Ba3MoO6 (C2/m)

The starting structure is a calculated one from the Alexandria database (agm002230111).

How was it computed?
The geometry is from HSE06 (420 eV cutoff) under symmetry constraints. Values from r2SCAN, the machine-learned potential PET-OMat-S and r2SCAN+D3(BJ) follow a separate relaxation.

Computing times, on virtual CPUs of a shared AMD EPYC server
Method | k-points | One run
HSE06 | 5×5×5 | 94 s on 2 CPUs
r2SCAN | 5×5×5 | 62 s on 1 CPU
r2SCAN+D3(BJ) | 5×5×5 | 97 s on 1 CPU
HISS | 3×3×3 | 61 s on 1 CPU
PET-OMat-S | n/a | under 1 s on 1 CPU
One run is the wall time to compute the 10-atom cell from scratch, at fixed geometry with those k-points, plus any analysis of its bands, orbitals and charges, which differs between methods. Semilocal runs correct the energies, forces and stresses of HISS for a coarse k-mesh, and a single run's time leaves them out.

Where are the atoms?
data_Ba3MoO6
_symmetry_space_group_name_H-M 'C2/m'
_symmetry_Int_Tables_number 12
_cell_length_a 10.476
_cell_length_b 6.089
_cell_length_c 6.28
_cell_angle_alpha 90
_cell_angle_beta 123.32
_cell_angle_gamma 90
loop_
_atom_site_label
_atom_site_fract_x
_atom_site_fract_y
_atom_site_fract_z
O1 0.2969 0 0.2006
O2 0.0587 0.2783 0.3526
Mo1 0 0.5 0.5
Ba1 0 0 0
Ba2 0.243 0 0.7256

Mo has 6 O at 1.92 Å.

What is known of its stability?
At 0 K, PBEsol in a DFT program finds no imaginary vibration at the zone centre, though PET-OMat-S finds it unstable, with imaginary vibration in a supercell of 80 atoms (down to 37i cm⁻¹).

What does the calculation predict?
Property | HSE06 | r2SCAN | PET-OMat-S | r2SCAN+D3(BJ)
Band gap (eV) | 3.37 | 2.35 | n/a | 2.36
Formation energy (eV/atom) | −2.571 | −2.785 | n/a | −2.830
Volume per atom (Å³) | 16.74 | 16.87 | 17.50 | 16.70
Bulk modulus (GPa) | n/a | n/a | 89 | n/a
Harmonic-mean electron mass (m_e) | n/a | 0.879 | n/a | 0.873
Harmonic-mean hole mass (m_e) | n/a | 1.86 | n/a | 1.83

In HSE06 the gap is indirect.